Computed properties of CuIrNiAl (R3m)

This crystal was derived from RuIrNiAl (R3m; itself made from RuAl by substitution) by replacing Ru by Cu.

How was it computed?
The geometry is from PBE (VASP, 500 eV cutoff) under symmetry constraints. Values from the machine-learned potential SevenNet-l3i5 follow a separate relaxation.

Computing times, on virtual CPUs of a shared server
Method | k-points | One run
PBE (VASP) | 10×10×10 | 1.8 min on 6 CPUs
r2SCAN (VASP) | 10×10×10 | 13 min on 6 CPUs
SevenNet-l3i5 | n/a | under 1 s on 1 CPU
One run is the wall time to compute the 8-atom cell from scratch, at fixed geometry with those k-points, plus any analysis of its bands, orbitals and charges, which differs between methods.

A machine-learned potential finds that this structure, once disturbed, distorts and gains at least 27 meV per atom. The density of states is a broadened average over interpolated bands, and can be 20% or more from the value at the Fermi level itself. The properties listed below are for a state with no moment on Ni.

Where are the atoms?
The crystal is trigonal, R3m (No. 160, hexagonal axes), with a = 4.156 Å, c = 20.472 Å. Its sites are Al 3a (0, 0, 0.9950), 3a (0, 0, 0.7578); Ni 3a (0, 0, 0.1141), 3a (0, 0, 0.3765); Cu 3a (0, 0, 0.6328), 3a (0, 0, 0.8758); Ir 3a (0, 0, 0.2464), 3a (0, 0, 0.5015).

What does the calculation predict?
Property | PBE | SevenNet-l3i5
Formation energy (eV/atom) | −0.212 | −0.217
Volume per atom (Å³) | 12.76 | 12.61
Bulk modulus (GPa) | n/a | 195
Density of states at E_F (states/eV per atom) | 0.76 | n/a

It has no band gap in PBE, and the states at the Fermi level are mainly Ir d and Ni d.

What is known of its stability?
At 0 K, SevenNet-l3i5 finds it unstable, with imaginary vibration in a supercell of 32 atoms (down to 44i cm⁻¹).